CdSn2ZnO4 (P4/nmm)

The starting structure is that of SnO (P4/nmm), with 1/4 of the Sn replaced by Zn and 1/4 of the Sn replaced by Cd in one ordered arrangement.

How was it computed?
Our DFT code relaxed the cell in PBE+D3(BJ), with our DFT code's soft PAW datasets, plane waves to 420 eV, Gaussian smearing of 0.1 eV. That geometry also served for the hybrid HSE06 (VASP). A copy was also relaxed with r2SCAN+D3(BJ) (our DFT code).

Computing times, on virtual CPUs of a shared Intel Xeon (Granite Rapids) server
Method | k-points | One run
PBE+D3(BJ) (our DFT code) | 7×7×2 | 1.8 min on 1 CPU
r2SCAN+D3(BJ) (our DFT code) | 7×7×2 | 74 s on 1 CPU
HSE06 (VASP) | 4×4×1 | not given
One run is the wall time to compute the 16-atom cell from scratch, at fixed geometry with those k-points, plus any analysis of its bands, orbitals and charges, which differs between methods.

A machine-learned potential finds that this structure, once disturbed, distorts and gains at least 100 meV per atom. In PBE+D3(BJ), the valence edge lies off the points of symmetry and was only roughly located, which at times puts the hole mass 10% or more off.

Where are the atoms?
The crystal is tetragonal, P4/nmm (No. 129, origin choice 1), with a = 3.949 Å, c = 15.931 Å. Its sites are O 4f (0, 0, 0.3930), 4f (0, 0, 0.0995); Zn 2c (1/2, 0, 0.0686); Cd 2c (0, 1/2, 0.4544); Sn 2c (1/2, 0, 0.3242), 2c (0, 1/2, 0.1694). Zn has 4 O at 2.03 Å; Cd has 4 O at 2.20 Å; Sn has 4 O at 2.26 to 2.27 Å.

What does the calculation predict?
Property | PBE+D3(BJ) | HSE06 | r2SCAN+D3(BJ)
Band gap (eV) | 1.01 | 1.58 | 1.11
Formation energy (eV/atom) | −1.107 | n/a | −1.222
Volume per atom (Å³) | 15.52 | n/a | 15.17
Harmonic-mean hole mass (m_e) | 0.66 | n/a | 0.60

In PBE+D3(BJ) the gap is indirect; the valence edge is mainly O p and Sn s; the conduction edge is mainly Sn p and O p.